Orthorhombic YNbO4 from first principles

The starting structure is that of ZrO2 (Pnma), with Zr replaced by equal parts of Y and Nb in one ordered arrangement.

Structure relaxed by PBEsol in the program GPAW. Also run on that structure: the hybrid r2SCAN0 (VASP).

Computing times, on virtual CPUs of a shared server
Method | k-points | One run
PBEsol (GPAW) | 8×4×5 | 3 min on 6 CPUs
LAK (VASP) | 8×4×5 | not given
r2SCAN0 (VASP) | 4×2×3 | not given
One run is the wall time to compute the 12-atom cell from scratch, at fixed geometry with those k-points, plus any analysis of its bands, orbitals and charges, which differs between methods.

A machine-learned potential finds that this structure, once disturbed, distorts and gains at least 22 meV per atom.

The crystal is orthorhombic (Pmn21). Its primitive cell in JSON:
{"lattice_angstrom": [[3.5578, 0.0, 0.0], [0.0, 7.7201, 0.0], [0.0, 0.0, 5.4495]], "species": ["O", "O", "O", "O", "O", "O", "O", "O", "Y", "Y", "Nb", "Nb"], "fractional": [[0.0, 0.6898, 0.123], [0.5, 0.4029, 0.1292], [0.5, 0.9096, 0.3566], [0.0, 0.106, 0.4092], [0.5, 0.3102, 0.623], [0.0, 0.5971, 0.6292], [0.0, 0.0904, 0.8566], [0.5, 0.894, 0.9092], [0.0, 0.4089, 0.3446], [0.5, 0.5911, 0.8446], [0.0, 0.9252, 0.1374], [0.5, 0.0748, 0.6374]]}

Property | Method and value
Band gap (eV) | PBEsol gives 2.77, r2SCAN0 gives 5.15
Formation energy (eV/atom) | PBEsol gives −3.083
Volume per atom (Å³) | PBEsol gives 12.47

In PBEsol the gap is nearly direct; the valence edge is mainly O p; the conduction edge is mainly Nb d. The machine-learned potential MACE-MPA-0 disagrees on the volume per atom, giving 13.46 Å³. Local-orbital revPBE in the program SIESTA has no result, as it relaxes the parent to another structure.

A sample of this composition has been made, with a cell that fits C2/c (quoted by Mindat.org (n.d.)).

At 0 K, the machine-learned potential MACE-MPA-0 finds it unstable, with imaginary vibration at the zone centre (down to 47i cm⁻¹).